Computed properties of VNb2TaC4 (Pmm2)

VNb2TaC4 was modelled from TiNb2TaC4 (Pmm2; itself made from NbC by substitution) by replacing Ti by V.

The geometry is from PBEsol (420 eV cutoff) under symmetry constraints. Values from the hybrid HSE06, the machine-learned potential PET-OMat-S and r2SCAN follow a separate relaxation.

Computing times, on virtual CPUs of a shared AMD EPYC server
Method | k-points | One run
PBEsol | 12×9×6 | 55 s on 1 CPU
r2SCAN | 12×9×6 | 82 s on 1 CPU
HSE06 | 10×7×5 | 65 s on 4 CPUs
PET-OMat-S | n/a | under 1 s on 1 CPU
One run is the wall time to compute the 8-atom cell from scratch, at fixed geometry with those k-points, plus any analysis of its bands, orbitals and charges, which differs between methods.

The formation energy's elemental references include diamond-cubic C. HSE06 tends to make a metal's bands too wide and its moments too large, so a GGA is often nearer to measurement. The density of states is a broadened average over interpolated bands, and can be 20% or more from the value at the Fermi level itself.

The crystal is orthorhombic (Pmm2). Its primitive cell in extended XYZ format, in Å:
8
Lattice="3.0978 0 0 0 4.3844 0 0 0 6.1878" pbc="T T T"
C 0 2.192 3.025
C 0 2.192 0.063
C 1.549 0 1.537
C 1.549 0 4.654
V 1.549 2.192 1.562
Nb 0 0 3.063
Nb 1.549 2.192 4.628
Ta 0 0 0.032

At 0 K, PBEsol finds an imaginary vibration in a supercell of 192 atoms, which may only come from too few k-points.

Property | PBEsol | HSE06 | PET-OMat-S | r2SCAN
Formation energy (eV/atom) | −0.583 | −0.634 | −0.508 | −0.645
Volume per atom (Å³) | 10.51 | 10.52 | 10.86 | 10.72
Bulk modulus (GPa) | 322 | n/a | 286 | n/a
Density of states at E_F (states/eV per atom) | 0.42 | 0.32 | n/a | 0.41
Shear modulus (GPa) | 211 | n/a | 171 | n/a
Debye temperature from elasticity (K) | 722 | n/a | 655 | n/a
Highest phonon at Γ (cm⁻¹) | 714 | n/a | 692 | n/a

It has no band gap in PBEsol, and the states at the Fermi level are mainly V d and Nb d. It has none in HSE06 either.